Relaxed structures: Al3GaSb3Bi

One point defect at a time was put into Al3GaSb3Bi: Sb-on-Ga antisite; Sb-on-Bi antisite. The perfect cell has 32 atoms. Its lattice was held, and the atoms relaxed.

A neutral Sb-on-Ga antisite in Al3GaSb3Bi (Pmm2), 32-atom cell, spin-polarized, relaxed in PBEsol (GPAW):
{"group": "Fmm2", "cell": {"a": 17.526, "b": 17.534, "c": 12.344}, "sites": [["Al", "8b", 0.25, 0.25, 0.2539], ["Al", "8c", 0, 0.2466, 0.2544], ["Al", "16e", 0.126, 0.1237, 0.4954], ["Al", "16e", 0.1274, 0.1226, 0.0011], ["Bi", "16e", 0.1252, 0.2494, 0.6248], ["Ga", "4a", 0, 0, 0.2481], ["Ga", "8d", 0.2457, 0, 0.2511], ["Sb", "4a", 0, 0, 0.7468], ["Sb", "8c", 0, 0.1213, 0.3752], ["Sb", "8c", 0, 0.1342, 0.8868], ["Sb", "8d", 0.1236, 0, 0.1261], ["Sb", "8d", 0.1382, 0, 0.6151], ["Sb", "16e", 0.2497, 0.1241, 0.8736]]}

A neutral Sb-on-Bi antisite in Al3GaSb3Bi (Pmm2), 32-atom cell, relaxed in PBEsol (GPAW):
{"group": "Fmm2", "cell": {"a": 17.526, "b": 17.534, "c": 12.344}, "sites": [["Al", "8c", 0, 0.1254, 0.3759], ["Al", "8c", 0, 0.1285, 0.8732], ["Al", "8d", 0.1225, 0, 0.6272], ["Al", "8d", 0.1254, 0, 0.13], ["Al", "16e", 0.2498, 0.1279, 0.8729], ["Bi", "4a", 0, 0, 0.9991], ["Bi", "8d", 0.2493, 0, 0.4993], ["Ga", "16e", 0.1247, 0.2499, 0.124], ["Sb", "4a", 0, 0, 0.4993], ["Sb", "8b", 0.25, 0.25, 0.0013], ["Sb", "8c", 0, 0.2492, 0.501], ["Sb", "16e", 0.1246, 0.1267, 0.2506], ["Sb", "16e", 0.1247, 0.1265, 0.749]]}
